Crystal record: BaNi2Zn3 (Cmcm)

BaNi2Zn3 was derived from SrNi2Zn3 (Cmcm) by replacing Sr by Ba.

How was it computed?
We optimised the atoms and lattice with plane-wave r2SCAN in VASP, keeping the symmetry. For comparison we relaxed it with PBEsol (GPAW) and the machine-learned potential SevenNet-l3i5.

Computing times, on virtual CPUs of a shared Intel Xeon server
Method | k-points | One run
r2SCAN (VASP) | 6×6×7 | not given
r2SCAN (GPAW) | 6×6×7 | 47 min on 8 CPUs
PBEsol (GPAW) | 6×6×7 | 21 min on 8 CPUs
SevenNet-l3i5 | n/a | under 1 s on 1 CPU
PBEsol+DMFT (w2dynamics) | 6×6×6 | not given
One run is the wall time to compute the 12-atom cell from scratch, at fixed geometry with those k-points, plus any analysis of its bands, orbitals and charges, which differs between methods. DMFT's k-points and times are for primitive cells, which can have fewer atoms, and one run covers its bands and all the iterations of its loop.

The properties listed below are for a state with no moment on Ni. The density of states is a broadened average over interpolated bands, and can be 20% or more from the value at the Fermi level itself.

Where are the atoms?
The crystal is orthorhombic (Cmcm). Its primitive cell in POSCAR format:
BaNi2Zn3
1.0
5.2491 -3.9264 0
5.2491 3.9264 0
0 0 5.1668
Ni Zn Ba
4 6 2
Direct
0.3047 0.3047 0
0.6953 0.6953 0
0.6953 0.6953 0.5
0.3047 0.3047 0.5
0.4325 0.5675 0.25
0.5675 0.4325 0.75
0.4361 0.9746 0.25
0.5639 0.0254 0.75
0.9746 0.4361 0.75
0.0254 0.5639 0.25
0.8418 0.1582 0.25
0.1582 0.8418 0.75

What does the calculation predict?
Property | Method and value
Formation energy (eV/atom) | r2SCAN gives −0.237, PBEsol gives −0.225, SevenNet-l3i5 gives −0.259
Volume per atom (Å³) | r2SCAN gives 17.75, PBEsol gives 17.31, SevenNet-l3i5 gives 18.23
Bulk modulus (GPa) | SevenNet-l3i5 gives 73
Density of states within 0.4 eV of E_F (states/eV per atom) | r2SCAN gives 0.55, PBEsol gives 0.58

It has no band gap in r2SCAN. Dynamical mean-field theory (PBEsol+DMFT in w2dynamics; U = 8.5 eV and J = 0.93 eV on Ni d) describes the paramagnet at 600 K. Such results depend on U and J. The paramagnet is a Fermi liquid. It has a mass enhancement of 1.1 and no large unscreened d moment.

What is known of its stability?
At 0 K, SevenNet-l3i5 finds no imaginary vibration in a supercell of 24 atoms.